Relaxed structures: NiMoO4

In NiMoO4, one Mo atom in 8 was replaced by Ti or Bi. All runs used one cell of 48 atoms, in which the atoms and the lattice relaxed.

Ti substituting for Mo in NiMoO4 (P2/c), 1 in 8, spin-polarized, not the ground state, relaxed in r2SCAN:
{"group": "C2", "cell": {"a": 13.217, "b": 11.2, "c": 9.057, "beta": 132.49}, "sites": [["Mo", "2a", 0, 0.2185, 0], ["Mo", "2b", 0, 0.2129, 0.5], ["Mo", "2b", 0, 0.7167, 0.5], ["Mo", "4c", 0.2414, 0.5377, 0.2393], ["Mo", "4c", 0.2478, 0.0309, 0.2478], ["Ni", "4c", 0.0008, 0.9501, 0.253], ["Ni", "4c", 0.0008, 0.4525, 0.7487], ["Ni", "4c", 0.2469, 0.7977, 0.4964], ["Ni", "4c", 0.2495, 0.2946, 0.9976], ["O", "4c", 0.0779, 0.8249, 0.216], ["O", "4c", 0.0784, 0.313, 0.7077], ["O", "4c", 0.0801, 0.8146, 0.7099], ["O", "4c", 0.0806, 0.3147, 0.2113], ["O", "4c", 0.0867, 0.0652, 0.7035], ["O", "4c", 0.089, 0.5692, 0.203], ["O", "4c", 0.0905, 0.0697, 0.2039], ["O", "4c", 0.0928, 0.5695, 0.7042], ["O", "4c", 0.1582, 0.1789, 0.0474], ["O", "4c", 0.159, 0.1794, 0.5474], ["O", "4c", 0.159, 0.6792, 0.5474], ["O", "4c", 0.1663, 0.6808, 0.0587], ["O", "4c", 0.167, 0.935, 0.0344], ["O", "4c", 0.1694, 0.9401, 0.5412], ["O", "4c", 0.1705, 0.4346, 0.5414], ["O", "4c", 0.1705, 0.4332, 0.0396], ["Ti", "2a", 0, 0.7207, 0]]}

Ti substituting for Mo in NiMoO4 (P2/c), 1 in 8, spin-polarized, not the ground state, relaxed in PBEsol:
{"group": "C2", "cell": {"a": 13.154, "b": 11.095, "c": 8.935, "beta": 132.24}, "sites": [["Mo", "2a", 0, 0.216, 0], ["Mo", "2b", 0, 0.2098, 0.5], ["Mo", "2b", 0, 0.7157, 0.5], ["Mo", "4c", 0.2416, 0.5402, 0.2387], ["Mo", "4c", 0.2486, 0.0331, 0.2487], ["Ni", "4c", 0.0006, 0.4504, 0.7488], ["Ni", "4c", 0.0019, 0.9496, 0.2535], ["Ni", "4c", 0.2476, 0.8, 0.498], ["Ni", "4c", 0.2495, 0.2972, 0.9974], ["O", "4c", 0.0796, 0.3143, 0.7111], ["O", "4c", 0.0811, 0.8154, 0.7136], ["O", "4c", 0.0818, 0.3153, 0.2144], ["O", "4c", 0.0824, 0.821, 0.2195], ["O", "4c", 0.0867, 0.5669, 0.2018], ["O", "4c", 0.0868, 0.0668, 0.7018], ["O", "4c", 0.0888, 0.0693, 0.2033], ["O", "4c", 0.0898, 0.5685, 0.7024], ["O", "4c", 0.1604, 0.18, 0.0471], ["O", "4c", 0.1613, 0.681, 0.548], ["O", "4c", 0.1614, 0.182, 0.5463], ["O", "4c", 0.1672, 0.681, 0.0553], ["O", "4c", 0.1679, 0.9337, 0.0351], ["O", "4c", 0.1691, 0.4321, 0.0352], ["O", "4c", 0.1695, 0.4339, 0.537], ["O", "4c", 0.1704, 0.938, 0.5413], ["Ti", "2a", 0, 0.7193, 0]]}

Ti substituting for Mo in NiMoO4 (P2/c), 1 in 8, spin-polarized, not the ground state, relaxed in r2SCAN+rVV10:
{"group": "C2", "cell": {"a": 13.164, "b": 11.162, "c": 9.015, "beta": 132.38}, "sites": [["Mo", "2a", 0, 0.2184, 0], ["Mo", "2b", 0, 0.2127, 0.5], ["Mo", "2b", 0, 0.7166, 0.5], ["Mo", "4c", 0.2413, 0.5378, 0.2393], ["Mo", "4c", 0.2479, 0.0309, 0.2479], ["Ni", "4c", 0.0008, 0.4524, 0.7486], ["Ni", "4c", 0.0009, 0.9503, 0.2531], ["Ni", "4c", 0.247, 0.7977, 0.4966], ["Ni", "4c", 0.2495, 0.2948, 0.9978], ["O", "4c", 0.0782, 0.8251, 0.2161], ["O", "4c", 0.0788, 0.3134, 0.7081], ["O", "4c", 0.0805, 0.815, 0.7103], ["O", "4c", 0.081, 0.3152, 0.2118], ["O", "4c", 0.0866, 0.0654, 0.7039], ["O", "4c", 0.0884, 0.5697, 0.2033], ["O", "4c", 0.0902, 0.07, 0.2043], ["O", "4c", 0.0924, 0.5698, 0.7045], ["O", "4c", 0.1585, 0.1786, 0.047], ["O", "4c", 0.1594, 0.1791, 0.5469], ["O", "4c", 0.1594, 0.6789, 0.5471], ["O", "4c", 0.1666, 0.6807, 0.0581], ["O", "4c", 0.1667, 0.9347, 0.0339], ["O", "4c", 0.1692, 0.9396, 0.5409], ["O", "4c", 0.17, 0.4341, 0.5409], ["O", "4c", 0.1701, 0.4327, 0.0392], ["Ti", "2a", 0, 0.7205, 0]]}

Bi substituting for Mo in NiMoO4 (P2/c), 1 in 8, spin-polarized, not the ground state, relaxed in r2SCAN:
{"group": "C2", "cell": {"a": 13.297, "b": 11.329, "c": 9.148, "beta": 132.53}, "sites": [["Bi", "2a", 0, 0.7162, 0], ["Mo", "2a", 0, 0.2176, 0], ["Mo", "2b", 0, 0.22, 0.5], ["Mo", "2b", 0, 0.7171, 0.5], ["Mo", "4c", 0.2466, 0.0319, 0.7535], ["Mo", "4c", 0.2489, 0.0299, 0.2496], ["Ni", "4c", 0.0003, 0.4543, 0.7502], ["Ni", "4c", 0.0022, 0.9528, 0.2525], ["Ni", "4c", 0.2478, 0.2965, 0.4955], ["Ni", "4c", 0.2478, 0.2952, 0.9992], ["O", "4c", 0.078, 0.3158, 0.7076], ["O", "4c", 0.0785, 0.8137, 0.7079], ["O", "4c", 0.079, 0.3137, 0.2092], ["O", "4c", 0.0871, 0.068, 0.7014], ["O", "4c", 0.0918, 0.0712, 0.2035], ["O", "4c", 0.0923, 0.8303, 0.2343], ["O", "4c", 0.0931, 0.5692, 0.7033], ["O", "4c", 0.0967, 0.5672, 0.2089], ["O", "4c", 0.1558, 0.1799, 0.5453], ["O", "4c", 0.1574, 0.1783, 0.0473], ["O", "4c", 0.159, 0.6797, 0.549], ["O", "4c", 0.1684, 0.4372, 0.5376], ["O", "4c", 0.1697, 0.934, 0.0396], ["O", "4c", 0.1711, 0.9363, 0.5448], ["O", "4c", 0.1714, 0.433, 0.0407], ["O", "4c", 0.176, 0.6766, 0.0572]]}

Bi substituting for Mo in NiMoO4 (P2/c), 1 in 8, spin-polarized, not the ground state, relaxed in PBEsol:
{"group": "C2", "cell": {"a": 13.225, "b": 11.219, "c": 9.031, "beta": 132.2}, "sites": [["Bi", "2a", 0, 0.7181, 0], ["Mo", "2a", 0, 0.2156, 0], ["Mo", "2b", 0, 0.217, 0.5], ["Mo", "2b", 0, 0.7143, 0.5], ["Mo", "4c", 0.248, 0.0346, 0.7553], ["Mo", "4c", 0.2482, 0.031, 0.249], ["Ni", "4c", 0.0007, 0.4516, 0.7504], ["Ni", "4c", 0.0028, 0.9518, 0.2562], ["Ni", "4c", 0.2468, 0.299, 0.4924], ["Ni", "4c", 0.2479, 0.2971, 0.9996], ["O", "4c", 0.0786, 0.8133, 0.7108], ["O", "4c", 0.0793, 0.3156, 0.7105], ["O", "4c", 0.0794, 0.3146, 0.2112], ["O", "4c", 0.0845, 0.0674, 0.6994], ["O", "4c", 0.0899, 0.0709, 0.2034], ["O", "4c", 0.0914, 0.568, 0.7027], ["O", "4c", 0.095, 0.5648, 0.2093], ["O", "4c", 0.0973, 0.8349, 0.24], ["O", "4c", 0.1582, 0.181, 0.5454], ["O", "4c", 0.1598, 0.1787, 0.0484], ["O", "4c", 0.1615, 0.6801, 0.5505], ["O", "4c", 0.1668, 0.4368, 0.5342], ["O", "4c", 0.1676, 0.9328, 0.035], ["O", "4c", 0.1701, 0.9352, 0.5432], ["O", "4c", 0.1705, 0.432, 0.0376], ["O", "4c", 0.1793, 0.6763, 0.0576]]}

Bi substituting for Mo in NiMoO4 (P2/c), 1 in 8, spin-polarized, not the ground state, relaxed in r2SCAN+rVV10:
{"group": "C2", "cell": {"a": 13.24, "b": 11.286, "c": 9.108, "beta": 132.42}, "sites": [["Bi", "2a", 0, 0.7166, 0], ["Mo", "2a", 0, 0.2176, 0], ["Mo", "2b", 0, 0.2199, 0.5], ["Mo", "2b", 0, 0.717, 0.5], ["Mo", "4c", 0.2467, 0.0319, 0.7533], ["Mo", "4c", 0.2488, 0.0297, 0.2495], ["Ni", "4c", 0.0004, 0.4542, 0.7505], ["Ni", "4c", 0.002, 0.9529, 0.2526], ["Ni", "4c", 0.2476, 0.2964, 0.4953], ["Ni", "4c", 0.2478, 0.2953, 0.9995], ["O", "4c", 0.0785, 0.316, 0.7082], ["O", "4c", 0.0787, 0.8142, 0.7084], ["O", "4c", 0.0793, 0.3142, 0.2095], ["O", "4c", 0.0867, 0.0684, 0.7015], ["O", "4c", 0.0914, 0.0715, 0.2039], ["O", "4c", 0.0928, 0.5695, 0.7037], ["O", "4c", 0.0929, 0.831, 0.2342], ["O", "4c", 0.0964, 0.5675, 0.2095], ["O", "4c", 0.1563, 0.1795, 0.5449], ["O", "4c", 0.1578, 0.1779, 0.0471], ["O", "4c", 0.1594, 0.6794, 0.5488], ["O", "4c", 0.1677, 0.4367, 0.537], ["O", "4c", 0.1694, 0.9335, 0.0388], ["O", "4c", 0.1708, 0.9358, 0.5442], ["O", "4c", 0.1709, 0.4325, 0.0404], ["O", "4c", 0.1761, 0.6763, 0.0567]]}
